Computed properties of NaAcPb2SeS3 (Immm)

NaAcPb2SeS3 was built from NaAcPb2S4 (I4/mmm) by replacing 25% of the S by Se in an ordered pattern.

The geometry is from r2SCAN (our DFT code, 590 eV cutoff) under symmetry constraints. Single-point runs followed with the hybrid HSE06 (VASP). Values from PBEsol (our DFT code) follow a separate relaxation.

Computing times, on virtual CPUs of a shared AMD EPYC server
Method | k-points | One run
r2SCAN (our DFT code) | 6×6×6 | 2 min on 1 CPU
PBEsol (our DFT code) | 6×6×6 | 71 s on 1 CPU
HSE06 (VASP) | 4×4×4 | not given
One run is the wall time to compute the 8-atom cell from scratch, at fixed geometry with those k-points, plus any analysis of its bands, orbitals and charges, which differs between methods.

Spin-orbit coupling is left out of the properties listed below, though the crystal holds Ac and Pb. The formation energy's elemental references include the S8 molecule.

The crystal is orthorhombic (Immm). Its primitive cell in extended XYZ format, in Å:
8
Lattice="-3.0469 2.9968 6.0642 3.0469 -2.9968 6.0642 3.0469 2.9968 -6.0642" pbc="T T T"
Na 0 0 0
Se 0 2.997 0
S 3.047 0 0
S 0 0 3.073
S 0 0 9.055
Pb 0 2.997 3.085
Pb 3.047 0 2.979
Ac 0 0 6.064

Property | r2SCAN | HSE06 | PBEsol
Band gap (eV) | 1.27 | 1.49 | 0.83
Formation energy (eV/atom) | −1.395 | n/a | −1.180
Volume per atom (Å³) | 27.69 | n/a | 26.75
Bulk modulus (GPa) | n/a | n/a | 52
Harmonic-mean electron mass (m_e) | 0.197 | n/a | 0.166
Harmonic-mean hole mass (m_e) | 0.18 | n/a | 0.15

In r2SCAN the gap is direct; the valence edge is mainly S p and Pb s; the conduction edge is mainly Pb p.

At 0 K, r2SCAN finds it unstable, with imaginary vibration at the zone centre (down to 47i cm⁻¹). Its r2SCAN energy of mixing from NaAcPb2S4 and NaAcPb2Se4 in the I4/mmm structure is +12 meV/atom.